Crystal record: W2SnTe4Se2 (P3m1)

W2SnTe4Se2 was built from W2MnS4Se2 (P3m1) by replacing S by Te, then replacing Mn by Sn.

How was it computed?
Our DFT code relaxed the cell in r2SCAN+rVV10, with our DFT code's soft PAW datasets, plane waves to 500 eV, Gaussian smearing of 0.1 eV. A copy was also relaxed with rVV10 (our DFT code).

Computing times, on virtual CPUs of a shared AMD EPYC server
Method | k-points | One run
r2SCAN+rVV10 (our DFT code) | 10×10×2 | 96 s on 1 CPU
r2SCAN+rVV10 (VASP) | 10×10×2 | not given
rVV10 (our DFT code) | 10×10×2 | 60 s on 1 CPU
OFR2 (VASP) | 10×10×2 | not given
MS-PBEl (VASP) | 10×10×2 | not given
HSE06 (our DFT code) | 10×10×2 | 58 s on 8 CPUs
One run is the wall time to compute the 9-atom cell from scratch, at fixed geometry with those k-points, plus any analysis of its bands, orbitals and charges, which differs between methods.

A machine-learned potential finds that this structure, once disturbed, distorts and gains at least 69 meV per atom. The density of states is a broadened average over interpolated bands, and can be 20% or more from the value at the Fermi level itself.

Where are the atoms?
The crystal is trigonal (P3m1). Its primitive cell in POSCAR format:
W2SnTe4Se2
1.0
3.6167 0 0
-1.8084 3.1322 0
0 0 21.088
Te Sn Se W
4 1 2 2
Direct
0 0 0.5956
0 0 0.7634
0.3333 0.6667 0.2643
0.3333 0.6667 0.4321
0 0 0.9955
0.3333 0.6667 0.0773
0.3333 0.6667 0.9135
0 0 0.3484
0.3333 0.6667 0.6793

What does the calculation predict?
Property | Method and value
Formation energy (eV/atom) | r2SCAN+rVV10 gives −0.082, rVV10 gives 0.026
Volume per atom (Å³) | r2SCAN+rVV10 gives 26.54, rVV10 gives 27.36
Density of states at E_F (states/eV per atom) | r2SCAN+rVV10 gives 0.13, rVV10 gives 0.26

It has no band gap in r2SCAN+rVV10, and the states at the Fermi level are mainly W d and Se p. It has none in HSE06 either.